Relaxed structures: Cs2BiF6

In Cs2BiF6, a fraction x of the Cs atoms was replaced by K. Every composition used one cell of 9 atoms with 2 of these sites, and the atoms and the lattice relaxed.

Cs2BiF6 (P-3m1), relaxed in LDA (VASP):
{"group": "P-3m1", "cell": {"a": 6.31, "c": 4.814}, "sites": [["Bi", "1a", 0, 0, 0], ["Cs", "2d", "1/3", "2/3", 0.2893], ["F", "6i", 0.165, 0.33, 0.7646]]}

Cs2BiF6 (P-3m1), relaxed in mBEEF (VASP):
{"group": "P-3m1", "cell": {"a": 6.599, "c": 5.086}, "sites": [["Bi", "1a", 0, 0, 0], ["Cs", "2d", "1/3", "2/3", 0.2985], ["F", "6i", 0.1583, 0.3166, 0.774]]}

Cs2BiF6 (P-3m1), relaxed in HSE06 (our DFT code):
{"group": "P-3m1", "cell": {"a": 6.585, "c": 5.137}, "sites": [["Bi", "1a", 0, 0, 0], ["Cs", "2d", "1/3", "2/3", 0.3007], ["F", "6i", 0.1572, 0.3144, 0.7766]]}

Cs2BiF6 (P-3m1), relaxed in AM05 (SIESTA):
{"group": "P-3m1", "cell": {"a": 6.601, "c": 5.112}, "sites": [["Bi", "1a", 0, 0, 0], ["Cs", "2d", "1/3", "2/3", 0.2913], ["F", "6i", 0.1615, 0.3229, 0.7735]]}

CsKBiF6 (P3m1), relaxed in LDA (VASP):
{"group": "P3m1", "cell": {"a": 6.279, "c": 4.337}, "sites": [["Bi", "1a", 0, 0, 0.9415], ["Cs", "1c", "2/3", "1/3", 0.7236], ["F", "3d", 0.1852, 0.3705, 0.7694], ["F", "3d", 0.3009, 0.1505, 0.2499], ["K", "1b", "1/3", "2/3", 0.277]]}

CsKBiF6 (P3m1), relaxed in mBEEF (VASP):
{"group": "P3m1", "cell": {"a": 6.426, "c": 4.811}, "sites": [["Bi", "1a", 0, 0, 0.9798], ["Cs", "1c", "2/3", "1/3", 0.7081], ["F", "3d", 0.1717, 0.3435, 0.7701], ["F", "3d", 0.3116, 0.1558, 0.2345], ["K", "1b", "1/3", "2/3", 0.2985]]}

CsKBiF6 (P3m1), relaxed in HSE06 (our DFT code):
{"group": "P3m1", "cell": {"a": 6.425, "c": 4.951}, "sites": [["Bi", "1a", 0, 0, 0.9868], ["Cs", "1c", "2/3", "1/3", 0.704], ["F", "3d", 0.1648, 0.3295, 0.7642], ["F", "3d", 0.3153, 0.1577, 0.2255], ["K", "1b", "1/3", "2/3", 0.3401]]}

CsKBiF6 (P3m1), relaxed in AM05 (SIESTA):
{"group": "P3m1", "cell": {"a": 6.463, "c": 4.887}, "sites": [["Bi", "1a", 0, 0, 0.986], ["Cs", "1c", "2/3", "1/3", 0.7125], ["F", "3d", 0.1714, 0.3428, 0.7709], ["F", "3d", 0.3212, 0.1606, 0.2339], ["K", "1b", "1/3", "2/3", 0.2874]]}

K2BiF6 (P-3m1), unstable to distortion according to a learned potential, relaxed in PBEsol (our DFT code):
{"group": "P-3m1", "cell": {"a": 6.131, "c": 4.59}, "sites": [["Bi", "1a", 0, 0, 0], ["F", "6i", 0.1725, 0.3449, 0.7601], ["K", "2d", "1/3", "2/3", 0.2883]]}

K2BiF6 (P-3m1), unstable to distortion according to a learned potential, relaxed in HSE06 (our DFT code):
{"group": "P-3m1", "cell": {"a": 6.184, "c": 4.681}, "sites": [["Bi", "1a", 0, 0, 0], ["F", "6i", 0.1689, 0.3378, 0.7629], ["K", "2d", "1/3", "2/3", 0.2999]]}

K2BiF6 (P-3m1), unstable to distortion according to a learned potential, relaxed in AM05 (SIESTA):
{"group": "P-3m1", "cell": {"a": 6.25, "c": 4.642}, "sites": [["Bi", "1a", 0, 0, 0], ["F", "6i", 0.1727, 0.3454, 0.7612], ["K", "2d", "1/3", "2/3", 0.2807]]}
